Relaxed structures: Fe2Si3

A uniaxial stress strained Fe2Si3 along [100]. Positive strain is tensile. The atoms and the rest of the lattice relaxed, so that the only stress is the imposed one.

Fe2Si3 (P-4c2), -0.75% uniaxial strain along [100], relaxed in PBEsol (VASP):
{"group": "Pcc2", "cell": {"a": 5.236, "b": 5.299, "c": 8.387}, "sites": [["Fe", "2a", 0, 0, 0.003], ["Fe", "2b", 0, 0.5, 0.3731], ["Fe", "2c", 0.5, 0, 0.1307], ["Fe", "2d", 0.5, 0.5, 0.2545], ["Si", "4e", 0.1711, 0.1775, 0.7494], ["Si", "4e", 0.2195, 0.3533, 0.0853], ["Si", "4e", 0.3498, 0.2057, 0.4097]]}

Fe2Si3 (P-4c2), +0.75% uniaxial strain along [100], relaxed in PBEsol (VASP):
{"group": "Pcc2", "cell": {"a": 5.25, "b": 5.315, "c": 8.367}, "sites": [["Fe", "2a", 0, 0, 0.0037], ["Fe", "2b", 0, 0.5, 0.3737], ["Fe", "2c", 0.5, 0, 0.1319], ["Fe", "2d", 0.5, 0.5, 0.2558], ["Si", "4e", 0.17, 0.1787, 0.249], ["Si", "4e", 0.2219, 0.3535, 0.5845], ["Si", "4e", 0.3488, 0.2035, 0.9089]]}

Fe2Si3 (P-4c2), +1.5% uniaxial strain along [100], relaxed in PBEsol (VASP):
{"group": "Pcc2", "cell": {"a": 5.226, "b": 5.354, "c": 8.356}, "sites": [["Fe", "2a", 0, 0, 0.0083], ["Fe", "2b", 0, 0.5, 0.378], ["Fe", "2c", 0.5, 0, 0.1357], ["Fe", "2d", 0.5, 0.5, 0.2631], ["Si", "4e", 0.1642, 0.1843, 0.2474], ["Si", "4e", 0.2374, 0.3548, 0.5793], ["Si", "4e", 0.3441, 0.1943, 0.9058]]}

Fe2Si3 (P-4c2), +1.5% uniaxial strain along [100], other dimensions held, relaxed in PBEsol (VASP):
{"group": "Pcc2", "cell": {"a": 5.275, "b": 5.354, "c": 8.377}, "sites": [["Fe", "2a", 0, 0, 0.0045], ["Fe", "2b", 0, 0.5, 0.3742], ["Fe", "2c", 0.5, 0, 0.1326], ["Fe", "2d", 0.5, 0.5, 0.257], ["Si", "4e", 0.1694, 0.1797, 0.2488], ["Si", "4e", 0.2239, 0.3532, 0.5839], ["Si", "4e", 0.3477, 0.2016, 0.9082]]}
